Cubic Sc2RhZn from first principles

The starting structure is a calculated one from the Alexandria database (agm002184114).

Our DFT code relaxed the cell in r2SCAN, with our DFT code's soft PAW datasets, plane waves to 500 eV, Gaussian smearing of 0.1 eV. That geometry also served for RPA@r2SCAN (VASP). A copy was also relaxed with the hybrid HSE06 (our DFT code) and PBEsol (our DFT code).

Computing times, on virtual CPUs of a shared AMD EPYC server
Method | k-points | One run
r2SCAN (our DFT code) | 11×11×11 | 26 s on 1 CPU
r2SCAN (VASP) | 11×11×11 | not given
PBEsol (our DFT code) | 11×11×11 | 20 s on 1 CPU
LAK (VASP) | 11×11×11 | not given
HSE06 (our DFT code) | 9×9×9 | 33 s on 4 CPUs
RPA@r2SCAN (VASP) | n/a | not given
PBEsol+DMFT (w2dynamics) | 16×16×16 | not given
One run is the wall time to compute the 4-atom cell from scratch, at fixed geometry with those k-points, plus any analysis of its bands, orbitals and charges, which differs between methods. The RPA's time for a cell covers about twenty starts of its program, on the primitive cell and several k-meshes, which count as one run. DMFT's k-points and times are for primitive cells, which can have fewer atoms, and one run covers its bands and all the iterations of its loop.

The RPA's numerical error is about 5 meV per atom in a crystal with a clear gap and 15 in one without, or at times three times that, so it doesn't resolve smaller differences. The Fermi velocity is from interpolated bands, which at times puts it 10 to 20% too low. HSE06 tends to make a metal's bands too wide and its moments too large, so a GGA is often nearer to measurement. The density of states is a broadened average over interpolated bands, and can be 20% or more from the value at the Fermi level itself.

Property | Method and value
Formation energy (eV/atom) | r2SCAN gives −0.719, HSE06 gives −0.781, PBEsol gives −0.657, RPA@r2SCAN gives −0.666
Volume per atom (Å³) | r2SCAN gives 17.44, HSE06 gives 17.57, PBEsol gives 17.02
Bulk modulus (GPa) | HSE06 gives 111, PBEsol gives 115
Density of states at E_F (states/eV per atom) | r2SCAN gives 0.56, HSE06 gives 0.47, PBEsol gives 0.61
Shear modulus (GPa) | HSE06 gives 42, PBEsol gives 40
Debye temperature from elasticity (K) | HSE06 gives 338, PBEsol gives 327
Highest phonon at Γ (cm⁻¹) | HSE06 gives 251, PBEsol gives 247
Mean Fermi velocity (10⁵ m/s) | r2SCAN gives 5.8, HSE06 gives 6.9, PBEsol gives 5.3

It has no band gap in r2SCAN. It has none in HSE06 either. Dynamical mean-field theory (PBEsol+DMFT in w2dynamics; U = 4.5 eV and J = 0.67 eV on Rh d) describes the paramagnet at 600 K. Such results depend on U and J. The paramagnet is a Fermi liquid. It has a mass enhancement of 1.0 and no large unscreened d moment.

At 0 K, PBEsol finds no imaginary vibration at the zone centre.

Cubic, Fm-3m (No. 225), with a = 6.535 Å
Sc 8c (1/4, 1/4, 1/4)
Zn 4b (0, 0, 1/2)
Rh 4a (0, 0, 0)